Ag2Al2GeO6 (C2/m)

The starting structure is a calculated one from the Alexandria database (agm004580005).

Method
PBEsol: plane-wave DFT (VASP), gave the structure
HSE06: hybrid DFT (VASP), at the PBEsol geometry

Computing times, on virtual CPUs of a shared Intel Xeon server
Method | k-points | One run
PBEsol (VASP) | 6×6×5 | not given
HLE17 (VASP) | 6×6×5 | not given
r2SCAN (GPAW) | 6×6×5 | 7.5 min on 8 CPUs
M06-SX (VASP) | 3×3×3 | not given
HSE06 (VASP) | 3×3×3 | not given
HSE06+BSE (VASP) | 7×7×5 | not given
One run is the wall time to compute the 11-atom cell from scratch, at fixed geometry with those k-points, plus any analysis of its bands, orbitals and charges, which differs between methods. Semilocal runs correct the energies, forces and stresses of M06-SX (VASP) and HSE06 (VASP) for a coarse k-mesh, and a single run's time leaves them out. The time of a method with +BSE in its name includes its semilocal bands and screening, but not the run whose gap it borrows.

A machine-learned potential finds that this structure, once disturbed, distorts and gains at least 61 meV per atom. Optical values are for the mean permittivity over polarisations, from direct transitions, broadened by 0.1 eV or more, and lack excitons, local fields and phonons. They have a k-mesh of their own (12×12×10), which can leave them a few per cent off. For HSE06 they come from the transitions of PBEsol, all moved by the difference between the direct gaps, which can jump by a few tenths of an eV where that gap changes its k-point or its bands. The onset of absorption is not the band gap. In tests on known crystals, it was typically 23% too low in PBEsol and 8% too low in r2SCAN, but 9% too high with the hybrid HSE06. The HSE06 k-mesh is coarse, which can put its gap about 0.05 eV off.

Structure
The crystal is monoclinic (C2/m). Its primitive cell in JSON:
{"lattice_angstrom": [[2.4793, -4.2625, -0.0371], [2.4793, 4.2625, -0.0371], [-2.135, 0.0, 5.8642]], "species": ["O", "O", "O", "O", "O", "O", "Al", "Al", "Ge", "Ag", "Ag"], "fractional": [[0.2545, 0.2545, 0.3319], [0.7455, 0.7455, 0.6681], [0.0739, 0.4086, 0.6689], [0.9261, 0.5914, 0.3311], [0.5914, 0.9261, 0.3311], [0.4086, 0.0739, 0.6689], [0.6672, 0.3328, 0.5], [0.3328, 0.6672, 0.5], [0.0, 0.0, 0.5], [0.8276, 0.1724, 0.0], [0.1724, 0.8276, 0.0]]}

Properties
Method | Band gap (eV) | Formation energy (eV/atom) | Volume per atom (Å³) | Onset of strong absorption (10 per μm), in eV
PBEsol | 1.03 | −1.869 | 11.21 | 3.17
HSE06 | 2.75 | n/a | n/a | 4.71

In PBEsol the gap is indirect; the valence edge is mainly Ag d and O p; the conduction edge is mainly Ag s and O s. r2SCAN in the program VASP has no result, as it relaxes the parent to another structure. The machine-learned potential MACE-MPA-0+D3(BJ) has no result, as it relaxes the parent to another structure. Excitons were added by the Bethe-Salpeter equation (HSE06+BSE, in VASP), on r2SCAN bands moved rigidly to the gap of HSE06. The equation's k-mesh and limited bands can put its refractive index 5% off, or 10% near the absorption edge. HSE06's gap is often 1 to 3 eV too narrow in a wide-gap crystal, and about 1 eV in a thin film, which puts the excitons too low by as much, and an index up to 15% too high. In HSE06+BSE, the mean refractive index at 589 nm is 2.04.

Stability
At 0 K, PBEsol finds it unstable against strain.